Computed properties of NbW4RuC6 (P-6m2)

NbW4RuC6 was derived from NbW4MoC6 (P-6m2; itself made from WC by substitution) by replacing Mo by Ru.

How was it computed?
The geometry is from r2SCAN (our DFT code, 500 eV cutoff) under symmetry constraints. Values from PBEsol (our DFT code) follow a separate relaxation.

Computing times, on virtual CPUs of a shared AMD EPYC server
Method | k-points | One run
r2SCAN (our DFT code) | 13×13×2 | 66 s on 1 CPU
PBEsol (our DFT code) | 13×13×2 | 36 s on 1 CPU
revTPSS (VASP) | 13×13×2 | not given
rMS-RPBEl (VASP) | 13×13×2 | not given
HSE06 (our DFT code) | 12×12×2 | 48 s on 6 CPUs
One run is the wall time to compute the 12-atom cell from scratch, at fixed geometry with those k-points, plus any analysis of its bands, orbitals and charges, which differs between methods.

The formation energy's elemental references include diamond-cubic C. The resistivity is only the part that phonons cause in a perfect, ordered crystal, by the Boltzmann equation with harmonic phonons and no thermal expansion. In tests, half of 74 compounds measured 1.1 to 2 times r2SCAN's value, or 1.2 to 2.1 times PBEsol's, in part from their defects. A quarter measured more, carbides often several times as much, and a few about a third less than was computed. Spin-orbit coupling is left out, and can matter with W: in tests with Ta, W, Re, Ir and Pt, leaving it out put the resistivity 4 to 36% low. The mean over directions is the inverse of the mean conductivity, and is near a polycrystal's value.

Where are the atoms?
Hexagonal, P-6m2 (No. 187), with a = 2.931 Å, c = 16.920 Å
C 2i (2/3, 1/3, 0.0811), 2i (2/3, 1/3, 0.2450), 2i (2/3, 1/3, 0.4101)
Nb 1b (0, 0, 1/2)
Ru 1a (0, 0, 0)
W 2g (0, 0, 0.1623), 2g (0, 0, 0.3304)

What is known of its stability?
At 0 K, r2SCAN finds no imaginary vibration in a supercell of 600 atoms.

What does the calculation predict?
Property | r2SCAN | PBEsol
Formation energy (eV/atom) | −0.084 | −0.095
Volume per atom (Å³) | 10.49 | 10.33
Resistivity from phonons at 300 K (mean over directions), in μΩ cm | 45.2 | 36.1
Bulk modulus (GPa) | n/a | 378

It has no band gap in r2SCAN. It has none in HSE06 either.